Relaxed structures: In3Ga2P2As3

One point defect at a time was put into In3Ga2P2As3: In-on-Ga antisite (next to 3 As and 1 P); P-on-As antisite (next to 3 Ga and 1 In). The perfect cell has 30 atoms. Its lattice was held, and the atoms relaxed.

In3Ga2P2As3 (Cm), relaxed in r2SCAN+D3(BJ):
{"group": "Cm", "cell": {"a": 13.641, "b": 4.103, "c": 10.087, "beta": 119.28}, "sites": [["As", "2a", 0.0833, 0.5, 0.3778], ["As", "2a", 0.2052, 0, 0.8002], ["As", "2a", 0.2978, 0.5, 0.2164], ["Ga", "2a", 0.0975, 0.5, 0.1448], ["Ga", "2a", 0.3954, 0, 0.3551], ["In", "2a", 0.1978, 0, 0.5371], ["In", "2a", 0.3113, 0.5, 0.9652], ["In", "2a", 0.4988, 0.5, 0.75], ["P", "2a", 0.0124, 0, 0.0117], ["P", "2a", 0.4004, 0, 0.5917]]}

A neutral In-on-Ga antisite (next to 3 As and 1 P) in In3Ga2P2As3 (Cm), 30-atom cell, relaxed in HSE06:
30
Lattice="6.8592 6.1911 0.0089 -6.8592 6.1911 -0.0089 -4.9771 0 8.8331" pbc="T T T"
P 0.082 4.13 0.103
P -6.748 6.191 0.097
P 0.082 8.252 0.103
Ga 0.59 2.08 1.276
Ga 0.649 6.191 1.26
Ga 0.59 10.303 1.276
As -3.876 4.021 1.836
As -3.876 8.361 1.836
As 3.037 6.191 1.895
Ga -3.197 2.039 3.134
In -3.195 6.191 3.134
Ga -3.197 10.343 3.134
As -0.732 2.061 3.354
As -0.594 6.191 3.36
As -0.732 10.321 3.354
In 0.078 4.109 4.754
In -6.859 6.191 4.772
In 0.078 8.274 4.754
P -4.292 2.073 5.237
P -4.292 10.309 5.237
P -4.392 6.191 5.352
In 3.084 6.191 6.635
In -3.747 4.117 6.657
In -3.747 8.265 6.657
As -1.163 4.147 7.051
As -8.071 6.191 7.079
As -1.163 8.235 7.051
In -7.403 4.112 8.481
In -0.513 6.191 8.52
In -7.403 8.271 8.481

A neutral In-on-Ga antisite (next to 3 As and 1 P) in In3Ga2P2As3 (Cm), 30-atom cell, relaxed in PBEsol:
30
Lattice="6.8308 6.1667 0.0086 -6.8308 6.1667 -0.0086 -4.9568 0 8.7966" pbc="T T T"
P 0.084 4.114 0.107
P -6.714 6.167 0.102
P 0.084 8.22 0.107
Ga 0.647 6.167 1.248
Ga 0.587 2.071 1.268
Ga 0.587 10.262 1.268
As -3.865 4.002 1.832
As -3.865 8.331 1.832
As 3.021 6.167 1.892
Ga -3.187 2.03 3.123
In -3.184 6.167 3.122
Ga -3.187 10.303 3.123
As -0.734 2.052 3.332
As -0.59 6.167 3.338
As -0.734 10.282 3.332
In 0.08 4.091 4.729
In -6.832 6.167 4.749
In 0.08 8.243 4.729
P -4.271 2.066 5.215
P -4.271 10.267 5.215
P -4.375 6.167 5.334
In -3.732 4.1 6.633
In 3.066 6.167 6.609
In -3.732 8.234 6.633
As -1.154 4.133 7.02
As -8.04 6.167 7.05
As -1.154 8.201 7.02
In -7.371 4.095 8.449
In -7.371 8.238 8.449
In -0.507 6.167 8.492

A neutral In-on-Ga antisite (next to 3 As and 1 P) in In3Ga2P2As3 (Cm), 30-atom cell, relaxed in r2SCAN:
30
Lattice="6.853 6.1847 0.0101 -6.853 6.1847 -0.0101 -4.971 0 8.8305" pbc="T T T"
P 0.085 4.126 0.11
P -6.736 6.185 0.103
P 0.085 8.243 0.11
Ga 0.589 2.079 1.279
Ga 0.651 6.185 1.262
Ga 0.589 10.291 1.279
As -3.878 4.012 1.838
As -3.878 8.357 1.838
As 3.032 6.185 1.899
Ga -3.196 2.036 3.13
In -3.193 6.185 3.131
Ga -3.196 10.334 3.13
As -0.737 2.058 3.346
As -0.737 10.311 3.346
As -0.592 6.185 3.352
In 0.079 4.103 4.748
In 0.079 8.266 4.748
In -6.857 6.185 4.767
P -4.283 2.072 5.229
P -4.283 10.298 5.229
P -4.389 6.185 5.352
In 3.082 6.185 6.636
In -3.74 4.111 6.657
In -3.74 8.258 6.657
As -1.156 4.143 7.048
As -1.156 8.226 7.048
As -8.062 6.185 7.077
In -7.394 4.107 8.481
In -0.509 6.185 8.522
In -7.394 8.262 8.481

A neutral In-on-Ga antisite (next to 3 As and 1 P) in In3Ga2P2As3 (Cm), 30-atom cell, relaxed in r2SCAN+D3(BJ):
30
Lattice="6.8203 6.154 0.0102 -6.8203 6.154 -0.0102 -4.9471 0 8.7902" pbc="T T T"
P 0.086 4.106 0.11
P -6.702 6.154 0.104
P 0.086 8.202 0.11
Ga 0.586 2.068 1.272
Ga 0.648 6.154 1.253
Ga 0.586 10.24 1.272
As -3.861 3.992 1.831
As -3.861 8.316 1.831
As 3.016 6.154 1.891
Ga -3.181 2.025 3.116
In -3.178 6.154 3.117
Ga -3.181 10.283 3.116
As -0.735 2.048 3.328
As -0.589 6.154 3.334
As -0.735 10.26 3.328
In 0.079 4.082 4.725
In -6.824 6.154 4.744
In 0.079 8.226 4.725
P -4.262 2.062 5.205
P -4.262 10.246 5.205
P -4.368 6.154 5.329
In -3.721 4.09 6.629
In 3.064 6.154 6.605
In -3.721 8.218 6.629
As -1.148 4.123 7.015
As -8.025 6.154 7.044
As -1.148 8.185 7.015
In -7.359 4.087 8.444
In -7.359 8.221 8.444
In -0.506 6.154 8.487

A neutral P-on-As antisite (next to 3 Ga and 1 In) in In3Ga2P2As3 (Cm), 30-atom cell, relaxed in HSE06:
30
Lattice="6.8592 6.1911 0.0089 -6.8592 6.1911 -0.0089 -4.9771 0 8.8331" pbc="T T T"
P 0.085 4.127 0.105
P -6.736 6.184 0.089
P 0.123 8.262 0.098
Ga 0.618 2.064 1.281
Ga 0.618 6.191 1.281
Ga 0.682 10.318 1.291
P -3.844 4.127 1.902
As 3.017 6.204 1.911
As -3.842 8.242 1.902
Ga -3.219 2.118 3.106
Ga -3.219 6.137 3.106
Ga -3.191 10.318 3.132
As -0.743 2.068 3.346
As -0.743 6.186 3.346
As -0.714 10.318 3.338
In 0.047 4.127 4.752
In -6.831 6.19 4.751
In 0.028 8.255 4.76
P -4.322 2.072 5.213
P -4.322 6.183 5.213
P -4.306 10.318 5.23
In -3.771 4.127 6.626
In 3.116 6.201 6.623
In -3.743 8.245 6.615
As -1.183 4.127 7.068
As -8.027 6.189 7.083
As -1.168 8.257 7.092
In -0.523 6.179 8.528
In -7.382 8.267 8.519
In -7.427 4.127 8.564

A neutral P-on-As antisite (next to 3 Ga and 1 In) in In3Ga2P2As3 (Cm), 30-atom cell, relaxed in PBEsol:
30
Lattice="6.8308 6.1667 0.0086 -6.8308 6.1667 -0.0086 -4.9568 0 8.7966" pbc="T T T"
P 0.088 4.111 0.109
P -6.703 6.159 0.093
P 0.127 8.23 0.102
Ga 0.616 2.055 1.273
Ga 0.616 6.167 1.273
Ga 0.682 10.278 1.282
P -3.832 4.111 1.899
As 3.001 6.18 1.909
As -3.83 8.208 1.9
Ga -3.208 2.112 3.092
Ga -3.208 6.11 3.092
Ga -3.18 10.278 3.12
As -0.745 2.06 3.324
As -0.745 6.162 3.324
As -0.715 10.278 3.315
In 0.049 4.111 4.726
In -6.803 6.166 4.727
In 0.028 8.223 4.736
P -4.303 2.063 5.19
P -4.303 6.159 5.19
P -4.285 10.278 5.208
In -3.761 4.111 6.601
In 3.102 6.178 6.597
In -3.729 8.211 6.589
As -1.178 4.111 7.037
As -7.991 6.165 7.055
As -1.16 8.224 7.064
In -7.396 4.111 8.537
In -0.518 6.153 8.499
In -7.349 8.236 8.49

A neutral P-on-As antisite (next to 3 Ga and 1 In) in In3Ga2P2As3 (Cm), 30-atom cell, relaxed in r2SCAN:
30
Lattice="6.853 6.1847 0.0101 -6.853 6.1847 -0.0101 -4.971 0 8.8305" pbc="T T T"
P 0.091 4.123 0.111
P -6.725 6.178 0.094
P 0.128 8.253 0.104
Ga 0.618 2.061 1.284
Ga 0.618 6.185 1.284
Ga 0.682 10.308 1.294
P -3.846 4.123 1.906
As 3.01 6.198 1.916
As -3.843 8.233 1.906
Ga -3.217 2.116 3.103
Ga -3.217 6.131 3.103
Ga -3.19 10.308 3.13
As -0.748 2.066 3.338
As -0.748 6.18 3.338
As -0.719 10.308 3.33
In 0.046 4.123 4.746
In -6.826 6.184 4.744
In 0.027 8.247 4.754
P -4.315 2.069 5.205
P -4.315 6.177 5.205
P -4.298 10.308 5.222
In -3.765 4.123 6.625
In 3.117 6.195 6.624
In -3.736 8.236 6.614
As -1.177 4.123 7.066
As -8.014 6.183 7.081
As -1.161 8.248 7.091
In -0.52 6.173 8.531
In -7.373 8.258 8.521
In -7.418 4.123 8.566

A neutral P-on-As antisite (next to 3 Ga and 1 In) in In3Ga2P2As3 (Cm), 30-atom cell, relaxed in r2SCAN+D3(BJ):
30
Lattice="6.8203 6.154 0.0102 -6.8203 6.154 -0.0102 -4.9471 0 8.7902" pbc="T T T"
P 0.092 4.103 0.112
P -6.691 6.147 0.094
P 0.129 8.212 0.105
Ga 0.615 2.051 1.277
Ga 0.615 6.154 1.277
Ga 0.679 10.257 1.286
P -3.829 4.103 1.899
As 2.994 6.167 1.909
As -3.826 8.192 1.898
Ga -3.202 2.105 3.088
Ga -3.202 6.1 3.088
Ga -3.175 10.257 3.115
As -0.746 2.056 3.32
As -0.746 6.149 3.32
As -0.717 10.257 3.312
In 0.047 4.103 4.723
In -6.794 6.154 4.721
In 0.027 8.206 4.732
P -4.294 2.059 5.181
P -4.294 6.146 5.181
P -4.277 10.257 5.199
In -3.718 0.011 6.584
In -3.749 4.103 6.596
In -3.718 8.195 6.584
As -1.171 4.103 7.033
As -7.975 6.152 7.048
As -1.154 8.207 7.059
In -7.382 4.103 8.53
In -0.517 6.141 8.495
In -7.337 8.218 8.485
